Tetragonal Co7Ni from first principles

This crystal was built from Fe7Ir (I4/mmm) by replacing Fe by Co, then replacing Ir by Ni.

We optimised the atoms and lattice with plane-wave r2SCAN in VASP, keeping the symmetry. For comparison we relaxed it with PBEsol (VASP).

Computing times, on virtual CPUs of a shared Intel Xeon server
Method | k-points | One run
r2SCAN (VASP) | 9×9×9 | not given
PBEsol (VASP) | 9×9×9 | not given
PBEsol+DMFT (w2dynamics) | 12×12×12 | 16 min on 16 CPUs
One run is the wall time to compute the 8-atom cell from scratch, at fixed geometry with those k-points, plus any analysis of its bands, orbitals and charges, which differs between methods. DMFT's k-points and times are for primitive cells, which can have fewer atoms, and one run covers its bands and all the iterations of its loop.

A machine-learned potential finds that this structure, once disturbed, distorts and gains at least 86 meV per atom. r2SCAN tends to overstate a metal's moments. The density of states is a broadened average over interpolated bands, and can be 20% or more from the value at the Fermi level itself. Bulk Co7Ni was computed with parallel spins. At its relaxed geometry under PBEsol, one antiparallel start ends about 235 meV per magnetic atom higher, and no other order was tried. The k-mesh alone can make changes of about 3% in the density of states, so its trend here is hardly resolved.

Property | r2SCAN | PBEsol
Formation energy (eV/atom) | −0.011 | 0.114
Spin moment per atom (μB) | 1.75 | 1.55
Volume per atom (Å³) | 10.92 | 10.53
Density of states at E_F (states/eV per atom) | 0.89 | 1.35

It has no band gap in r2SCAN, and the states at the Fermi level are mainly Co d. The machine-learned potential MACE-MPA-0 has no result, as it relaxes the parent to another structure. Dynamical mean-field theory (PBEsol+DMFT in w2dynamics; U = 7.3 eV and J = 0.88 eV on Co d; U = 8.5 eV and J = 0.93 eV on Ni d) describes the paramagnet at 600 K. Such results depend on U and J. The paramagnet is a metal whose quasiparticles are damped, so its mass enhancement is rough. It has a mass enhancement of 4.0 and unscreened d moments of up to 1.3 μB.

The crystal is tetragonal (I4/mmm). Its primitive cell in extended XYZ format, in Å:
8
Lattice="-3.9699 0 0 0 3.9699 0 1.9849 -1.9849 -5.5448" pbc="T T T"
Co 0 0 0
Co -1.985 1.985 -2.755
Co 0 0 -2.79
Co -1.985 0 -4.141
Co 0 1.985 -1.403
Co 0 1.985 -4.141
Co -1.985 0 -1.403
Ni -1.985 1.985 0